Relaxed structures: AgGeAsO5

One point defect at a time was put into AgGeAsO5: O vacancy (site 2 of 3); As vacancy; Ag vacancy. The perfect cell has 32 atoms. Its lattice was held, and the atoms relaxed.

AgGeAsO5 (C2/c), relaxed in r2SCAN+rVV10:
{"group": "C2/c", "cell": {"a": 6.658, "b": 8.787, "c": 6.801, "beta": 113.74}, "sites": [["Ag", "4e", 0, 0.3349, 0.75], ["As", "4e", 0, 0.3116, 0.25], ["Ge", "4a", 0, 0, 0], ["O", "4e", 0, 0.0664, 0.75], ["O", "8f", 0.1063, 0.2, 0.1115], ["O", "8f", 0.1949, 0.4258, 0.4253]]}

A neutral O vacancy (site 2 of 3) in AgGeAsO5 (C2/c), 32-atom cell, relaxed in r2SCAN:
31
Lattice="-6.7045 0 -0.008 0.5713 -4.4055 6.2445 0.5713 4.4055 6.2445" pbc="T T T"
Ge -6.599 -0.011 0.032
O -0.757 -0.56 1.547
O -3.237 -0.575 2.699
Ge -1.486 0.014 3.104
O -6.293 0.668 3.598
O -1.028 -1.754 3.812
Ag -5.449 -1.454 4.545
As -2.054 -2.84 4.616
As -5.424 1.664 4.648
O -2.058 0.599 4.782
Ag -2.206 2.887 5.015
O -3.197 -1.906 5.497
O 0.23 2.634 5.579
O -1.245 -3.82 5.712
O -4.562 0.657 5.723
Ge -2.831 -0.244 6.137
O -0.995 -0.635 6.757
O -4.309 3.858 6.838
O -5.781 -2.604 6.923
O -3.462 -0.543 7.749
As -3.269 2.702 7.685
As -0.14 -1.643 7.833
Ag -0.198 1.512 7.756
Ag -3.516 -2.945 7.877
O -4.488 1.8 8.64
O -1.216 -2.585 8.755
O 0.705 -0.576 8.84
Ge -4.183 0.082 9.323
O -2.299 0.578 9.767
O -3.784 -1.727 10.034
O -4.845 0.593 10.924

A neutral O vacancy (site 2 of 3) in AgGeAsO5 (C2/c), 32-atom cell, relaxed in PBEsol:
31
Lattice="-6.7072 0 0.0032 0.561 -4.4 6.2545 0.561 4.4 6.2545" pbc="T T T"
Ge -6.604 -0.007 0.032
O -0.762 -0.587 1.545
O -3.243 -0.589 2.72
Ge -1.485 0.019 3.112
O -6.291 0.667 3.578
O -0.988 -1.74 3.848
O -4.32 2.676 3.83
Ag -5.416 -1.449 4.517
As -2.052 -2.841 4.609
As -5.427 1.657 4.662
O -2.074 0.628 4.793
Ag -2.242 2.873 5.132
O -3.205 -1.919 5.516
O 0.211 2.627 5.58
O -1.262 -3.861 5.709
O -4.594 0.624 5.757
Ge -2.84 -0.243 6.157
O -0.996 -0.571 6.791
O -5.796 -2.583 6.932
O -4.303 3.886 6.853
As -3.277 2.686 7.691
O -3.495 -0.595 7.769
Ag -0.26 1.523 7.768
Ag -3.553 -2.949 7.919
As -0.157 -1.631 7.857
O -4.533 1.792 8.63
O -1.264 -2.582 8.756
O 0.681 -0.575 8.901
Ge -4.203 0.08 9.339
O -2.303 0.594 9.728
O -4.848 0.625 10.948

A neutral O vacancy (site 2 of 3) in AgGeAsO5 (C2/c), 32-atom cell, relaxed in r2SCAN+rVV10:
31
Lattice="-6.6581 0 -0.0168 0.5755 -4.3937 6.2269 0.5755 4.3937 6.2269" pbc="T T T"
Ge -6.552 -0.01 0.023
O -0.746 -0.563 1.545
O -3.218 -0.584 2.7
Ge -1.468 0.016 3.097
O -6.243 0.671 3.563
O -1 -1.744 3.806
O -4.311 2.67 3.776
Ag -5.393 -1.442 4.517
As -2.029 -2.83 4.602
As -5.385 1.66 4.629
O -2.041 0.608 4.766
Ag -2.188 2.893 4.987
O -3.178 -1.9 5.476
O 0.217 2.631 5.557
O -1.229 -3.8 5.715
O -4.537 0.654 5.717
Ge -2.807 -0.239 6.118
O -0.969 -0.631 6.723
O -4.256 3.832 6.788
O -5.715 -2.596 6.901
O -3.428 -0.553 7.727
Ag -0.207 1.505 7.731
As -3.226 2.682 7.657
Ag -3.479 -2.951 7.848
As -0.128 -1.637 7.81
O -4.457 1.79 8.598
O -1.209 -2.578 8.725
O 0.702 -0.575 8.835
Ge -4.146 0.08 9.289
O -2.258 0.581 9.722
O -4.794 0.598 10.886

A neutral As vacancy in AgGeAsO5 (C2/c), 32-atom cell, spin-polarized, relaxed in r2SCAN:
31
Lattice="-6.7045 0 -0.008 0.5713 -4.4055 6.2445 0.5713 4.4055 6.2445" pbc="T T T"
O -0.696 -0.746 1.496
O -3.143 -0.642 2.604
Ge -1.313 -0.028 3.067
O -6.254 0.551 3.517
O -0.924 -1.748 3.845
O -4.143 2.802 4.069
Ag -5.242 -1.048 4.45
O -2.119 0.561 4.66
Ag -2.06 2.782 4.718
As -1.981 -2.677 4.763
O 0.002 2.75 5.387
O -3.279 -1.826 5.477
O -1.237 -3.7 5.864
O -4.658 0.369 5.858
Ge -2.942 -0.08 6.234
Ge 0.54 4.331 6.204
O -1.167 -0.848 6.526
O -4.292 3.719 6.726
Ag 0.304 1.367 6.974
O -2.401 1.616 7.003
O -5.771 -2.663 7.064
As -0.313 -1.629 7.758
As -3.407 2.763 7.787
O -3.511 -0.711 8.011
O 0.427 -0.381 8.588
O -1.266 -2.69 8.663
Ag -4.432 -2.51 8.724
O -4.42 1.804 8.8
Ge -3.878 0.126 9.616
O -2.144 0.611 9.943
O -4.881 0.693 10.97

A neutral As vacancy in AgGeAsO5 (C2/c), 32-atom cell, spin-polarized, relaxed in r2SCAN+rVV10 (doubtful):
31
Lattice="-6.6581 0 -0.0168 0.5755 -4.3937 6.2269 0.5755 4.3937 6.2269" pbc="T T T"
O -0.697 -0.754 1.486
O -3.136 -0.639 2.613
Ge -1.302 -0.034 3.06
O -6.195 0.532 3.493
O -0.905 -1.75 3.835
O -4.123 2.799 4.058
Ag -5.225 -1.053 4.477
O -2.088 0.558 4.648
As -1.976 -2.683 4.736
Ag -2.041 2.783 4.7
O 0.014 2.744 5.355
O -3.253 -1.822 5.472
O -1.244 -3.71 5.843
O -4.601 0.408 5.833
Ge -2.898 -0.079 6.219
Ge 0.544 4.321 6.18
O -1.115 -0.825 6.514
O -4.244 3.731 6.688
O -5.715 -2.663 7.03
Ag 0.305 1.374 6.963
O -2.361 1.622 6.982
As -0.285 -1.625 7.75
As -3.38 2.762 7.758
O -3.461 -0.722 7.97
O -1.258 -2.688 8.631
O 0.463 -0.395 8.604
Ag -4.357 -2.536 8.687
O -4.412 1.798 8.741
Ge -3.872 0.122 9.557
O -2.132 0.621 9.876
O -4.838 0.712 10.926

A neutral Ag vacancy in AgGeAsO5 (C2/c), 32-atom cell, spin-polarized, relaxed in r2SCAN:
31
Lattice="-6.7045 0 -0.008 0.5713 -4.4055 6.2445 0.5713 4.4055 6.2445" pbc="T T T"
O -0.697 -0.605 1.53
O -3.197 -0.611 2.622
Ge -1.341 -0.014 3.134
O -6.269 0.645 3.558
O -1.001 -1.761 3.812
O -4.356 2.607 3.82
As -2.086 -2.733 4.68
O -2.086 0.605 4.68
As -5.438 1.592 4.676
Ag -2.086 2.867 4.68
O -3.17 -1.761 5.549
O 0.184 2.607 5.54
O -1.271 -3.794 5.734
O -4.607 0.645 5.795
Ge -2.831 -0.014 6.227
O -0.974 -0.611 6.738
O -4.283 3.794 6.762
O -5.743 -2.651 6.933
O -2.391 1.75 6.966
Ag -3.505 -2.869 7.77
As -0.127 -1.647 7.768
O -3.474 -0.605 7.831
Ag -0.096 1.537 7.835
As -3.473 2.759 7.837
O -1.209 -2.655 8.64
O -4.562 1.754 8.664
O 0.683 -0.612 8.844
Ge -4.172 0.023 9.395
O -2.329 0.612 9.871
O -4.867 0.584 10.921
Ge -5.561 0.023 12.446

A neutral Ag vacancy in AgGeAsO5 (C2/c), 32-atom cell, spin-polarized, relaxed in PBEsol:
31
Lattice="-6.7072 0 0.0032 0.561 -4.4 6.2545 0.561 4.4 6.2545" pbc="T T T"
O -0.7 -0.629 1.533
O -3.213 -0.606 2.661
Ge -1.354 -0.016 3.139
O -6.27 0.649 3.546
O -0.984 -1.762 3.83
O -4.339 2.605 3.844
As -2.094 -2.729 4.692
O -2.094 0.629 4.692
As -5.448 1.589 4.694
Ag -2.094 2.864 4.692
O 0.15 2.605 5.54
O -3.205 -1.762 5.554
O -1.292 -3.804 5.762
O -4.627 0.649 5.841
Ge -2.835 -0.016 6.246
O -0.976 -0.606 6.723
O -4.279 3.807 6.767
O -5.738 -2.647 6.963
O -2.37 1.746 6.996
Ag -3.528 -2.868 7.78
As -0.146 -1.646 7.783
O -3.489 -0.629 7.851
Ag -0.1 1.532 7.858
As -3.482 2.754 7.855
O -1.258 -2.654 8.643
O -4.597 1.753 8.679
O 0.651 -0.593 8.872
Ge -4.189 0.018 9.422
O -2.335 0.596 9.876
O -4.887 0.613 10.948
Ge -5.585 0.018 12.474

A neutral Ag vacancy in AgGeAsO5 (C2/c), 32-atom cell, spin-polarized, relaxed in r2SCAN+rVV10:
31
Lattice="-6.6581 0 -0.0168 0.5755 -4.3937 6.2269 0.5755 4.3937 6.2269" pbc="T T T"
O -0.689 -0.61 1.524
O -3.181 -0.613 2.625
Ge -1.325 -0.016 3.124
O -6.208 0.645 3.522
O -0.968 -1.752 3.811
O -4.304 2.607 3.815
As -2.065 -2.721 4.664
O -2.065 0.612 4.664
As -5.394 1.588 4.655
Ag -2.065 2.871 4.664
O -3.162 -1.752 5.516
O 0.174 2.607 5.513
O -1.265 -3.777 5.734
O -4.58 0.645 5.789
Ge -2.805 -0.016 6.204
O -0.95 -0.613 6.702
O -4.237 3.775 6.715
O -5.675 -2.645 6.911
O -2.353 1.74 6.95
Ag -3.461 -2.871 7.747
As -0.114 -1.644 7.746
O -3.441 -0.61 7.803
Ag -0.094 1.522 7.807
As -3.441 2.75 7.809
O -1.202 -2.654 8.605
O -4.538 1.748 8.626
O 0.682 -0.618 8.84
Ge -4.133 0.023 9.362
O -2.29 0.617 9.821
O -4.819 0.597 10.882
Ge -5.504 0.023 12.403
